Relaxed structures: ScPd2Ni

The amount of Cu in ScPd2Ni was varied, by putting it in place of one Ni atom in cells of 32 and 16 atoms. In each cell the atoms and the lattice relaxed.

Cu substituting for Ni in ScPd2Ni (P4/mmm), 12.5% Cu, spin-polarized, relaxed in PBEsol:
{"group": "I4/mmm", "cell": {"a": 7.802, "c": 15.099}, "sites": [["Cu", "2b", 0, 0, 0.5], ["Ni", "2a", 0, 0, 0], ["Ni", "4c", 0, 0.5, 0], ["Ni", "4d", 0, 0.5, 0.25], ["Ni", "4e", 0, 0, 0.2507], ["Pd", "16n", 0, 0.2501, 0.1256], ["Pd", "16n", 0, 0.2504, 0.3756], ["Sc", "8f", 0.25, 0.25, 0.25], ["Sc", "8h", 0.2459, 0.2459, 0]]}

Cu substituting for Ni in ScPd2Ni (P4/mmm), 25% Cu, spin-polarized, relaxed in PBEsol:
{"group": "I4/mmm", "cell": {"a": 7.823, "c": 7.528}, "sites": [["Cu", "2a", 0, 0, 0], ["Ni", "2b", 0, 0, 0.5], ["Ni", "4c", 0, 0.5, 0], ["Pd", "16n", 0, 0.2505, 0.2465], ["Sc", "8h", 0.2441, 0.2441, 0.5]]}
